Relaxed structures: K4InTaCl12

In K4InTaCl12, every In atom was replaced by Sc or Ga. Each began in the structure of K4InTaCl12, and the atoms and the lattice relaxed within its symmetry.

K4GaTaCl12 (R-3m), unstable to distortion according to a learned potential, relaxed in PBEsol (GPAW):
{"group": "R-3m", "cell": {"a": 6.942, "c": 34.876}, "sites": [["Cl", "18h", 0.0121, 0.506, 0.6269], ["Cl", "18h", 0.0135, 0.5067, 0.1277], ["Ga", "3a", 0, 0, 0], ["K", "6c", 0, 0, 0.1079], ["K", "6c", 0, 0, 0.3614], ["Ta", "3b", 0, 0, 0.5]]}

K4GaTaCl12 (R-3m), held on the lattice of K4InTaCl12, relaxed in PBEsol (GPAW):
{"group": "R-3m", "cell": {"a": 7.044, "c": 35.185}, "sites": [["Cl", "18h", 0.0157, 0.5078, 0.6273], ["Cl", "18h", 0.0178, 0.5089, 0.128], ["Ga", "3a", 0, 0, 0], ["K", "6c", 0, 0, 0.1069], ["K", "6c", 0, 0, 0.3601], ["Ta", "3b", 0, 0, 0.5]]}
